Relaxed structures: Mg2Cd4ZnSe7

A uniaxial stress strained Mg2Cd4ZnSe7 along [0001]. Positive strain is tensile. Indices refer to the conventional cell of the ordered crystal (R3m). The atoms and the rest of the lattice relaxed, so that the only stress is the imposed one.

Mg2Cd4ZnSe7 (R3m), +1% uniaxial strain along [0001], relaxed in PBEsol (VASP):
{"group": "R3m", "cell": {"a": 4.216, "c": 73.335}, "sites": [["Cd", "3a", 0, 0, 0.1436], ["Cd", "3a", 0, 0, 0.2851], ["Cd", "3a", 0, 0, 0.5692], ["Cd", "3a", 0, 0, 0.7143], ["Mg", "3a", 0, 0, 0.0002], ["Mg", "3a", 0, 0, 0.4295], ["Se", "3a", 0, 0, 0.1076], ["Se", "3a", 0, 0, 0.2492], ["Se", "3a", 0, 0, 0.3944], ["Se", "3a", 0, 0, 0.5331], ["Se", "3a", 0, 0, 0.6783], ["Se", "3a", 0, 0, 0.8235], ["Se", "3a", 0, 0, 0.9651], ["Zn", "3a", 0, 0, 0.8569]]}

Mg2Cd4ZnSe7 (R3m), +2% uniaxial strain along [0001], relaxed in PBEsol (VASP):
{"group": "R3m", "cell": {"a": 4.203, "c": 74.061}, "sites": [["Cd", "3a", 0, 0, 0.1435], ["Cd", "3a", 0, 0, 0.2849], ["Cd", "3a", 0, 0, 0.5691], ["Cd", "3a", 0, 0, 0.7142], ["Mg", "3a", 0, 0, 0.0001], ["Mg", "3a", 0, 0, 0.4294], ["Se", "3a", 0, 0, 0.1078], ["Se", "3a", 0, 0, 0.2492], ["Se", "3a", 0, 0, 0.3945], ["Se", "3a", 0, 0, 0.5332], ["Se", "3a", 0, 0, 0.6785], ["Se", "3a", 0, 0, 0.8236], ["Se", "3a", 0, 0, 0.9652], ["Zn", "3a", 0, 0, 0.8568]]}

Mg2Cd4ZnSe7 (R3m), +3% uniaxial strain along [0001], relaxed in PBEsol (VASP):
{"group": "R3m", "cell": {"a": 4.191, "c": 74.787}, "sites": [["Cd", "3a", 0, 0, 0.1435], ["Cd", "3a", 0, 0, 0.2848], ["Cd", "3a", 0, 0, 0.5689], ["Cd", "3a", 0, 0, 0.7141], ["Mg", "3a", 0, 0, 0], ["Mg", "3a", 0, 0, 0.4293], ["Se", "3a", 0, 0, 0.108], ["Se", "3a", 0, 0, 0.2493], ["Se", "3a", 0, 0, 0.3946], ["Se", "3a", 0, 0, 0.5333], ["Se", "3a", 0, 0, 0.6786], ["Se", "3a", 0, 0, 0.8237], ["Se", "3a", 0, 0, 0.9652], ["Zn", "3a", 0, 0, 0.8567]]}

Mg2Cd4ZnSe7 (R3m), +3% uniaxial strain along [0001], other dimensions held, relaxed in PBEsol (VASP):
{"group": "R3m", "cell": {"a": 4.228, "c": 74.787}, "sites": [["Cd", "3a", 0, 0, 0.1436], ["Cd", "3a", 0, 0, 0.2849], ["Cd", "3a", 0, 0, 0.5691], ["Cd", "3a", 0, 0, 0.7142], ["Mg", "3a", 0, 0, 0.0001], ["Mg", "3a", 0, 0, 0.4294], ["Se", "3a", 0, 0, 0.1079], ["Se", "3a", 0, 0, 0.2492], ["Se", "3a", 0, 0, 0.3944], ["Se", "3a", 0, 0, 0.5333], ["Se", "3a", 0, 0, 0.6785], ["Se", "3a", 0, 0, 0.8236], ["Se", "3a", 0, 0, 0.9651], ["Zn", "3a", 0, 0, 0.8567]]}
